Relaxed structures: NdCu2In

Films of NdCu2In with (110) faces were cut to different thicknesses. Each has the bulk's composition, and bare surfaces. The in-plane lattice was held at the bulk's, and all atoms relaxed.

NdCu2In (Fm-3m), spin-polarized, relaxed in PBEsol (our DFT code):
{"group": "Fm-3m", "cell": {"a": 6.65}, "sites": [["Cu", "8c", 0.25, 0.25, 0.25], ["In", "4b", 0, 0, 0.5], ["Nd", "4a", 0, 0, 0]]}

NdCu2In (Fm-3m), spin-polarized, relaxed in r2SCAN (VASP):
{"group": "Fm-3m", "cell": {"a": 6.762}, "sites": [["Cu", "8c", 0.25, 0.25, 0.25], ["In", "4b", 0, 0, 0.5], ["Nd", "4a", 0, 0, 0]]}

The (110) surface of NdCu2In (Fm-3m), 4.7 Å film, spin-polarized, relaxed in PBEsol (our DFT code) (doubtful):
8
Lattice="4.7022 0 0 0 6.65 0 0 0 15.3512" pbc="T T F"
Nd 2.351 3.325 6.146
Cu 0 1.286 6.682
Cu 0 5.364 6.682
In 2.351 0 6.895
In 0 3.325 8.456
Cu 2.351 2.039 8.669
Cu 2.351 4.61 8.669
Nd 0 0 9.205

The (110) surface of NdCu2In (Fm-3m), 4.7 Å film, spin-polarized, relaxed in r2SCAN (VASP):
8
Lattice="4.7821 0 0 0 6.7629 0 0 0 15.3512" pbc="T T F"
Nd 2.391 3.381 6.036
Cu 0 1.287 6.74
Cu 0 5.476 6.74
In 2.391 0 6.899
In 0 3.381 8.452
Cu 2.391 2.094 8.611
Cu 2.391 4.669 8.611
Nd 0 0 9.315
